Relaxed structures: HgCr2S4

A uniaxial stress strained HgCr2S4 along [001]. Positive strain is tensile. Indices refer to the conventional cell of the ordered crystal (Fd-3m). The atoms and the rest of the lattice relaxed, so that the only stress is the imposed one.

HgCr2S4 (Fd-3m), +0.5% uniaxial strain along [001], spin-polarized, relaxed in PBEsol (VASP):
{"group": "I4_1/amd", "origin": 2, "cell": {"a": 7.176, "c": 10.219}, "sites": [["Cr", "8c", 0, 0, 0], ["Hg", "4b", 0, 0.25, 0.375], ["S", "16h", 0, 0.0328, 0.7676]]}

HgCr2S4 (Fd-3m), +1% uniaxial strain along [001], spin-polarized, relaxed in PBEsol (VASP):
{"group": "I4_1/amd", "origin": 2, "cell": {"a": 7.162, "c": 10.269}, "sites": [["Cr", "8d", 0, 0, 0.5], ["Hg", "4a", 0, 0.25, 0.875], ["S", "16h", 0, 0.032, 0.2684]]}

HgCr2S4 (Fd-3m), +1.5% uniaxial strain along [001], spin-polarized, relaxed in PBEsol (VASP):
{"group": "I4_1/amd", "origin": 2, "cell": {"a": 7.148, "c": 10.32}, "sites": [["Cr", "8c", 0, 0, 0], ["Hg", "4b", 0, 0.25, 0.375], ["S", "16h", 0, 0.0313, 0.7691]]}

HgCr2S4 (Fd-3m), +1.5% uniaxial strain along [001], other dimensions held, spin-polarized, relaxed in PBEsol (VASP):
{"group": "I4_1/amd", "origin": 2, "cell": {"a": 7.19, "c": 10.32}, "sites": [["Cr", "8c", 0, 0, 0], ["Hg", "4b", 0, 0.25, 0.375], ["S", "16h", 0, 0.0323, 0.7686]]}
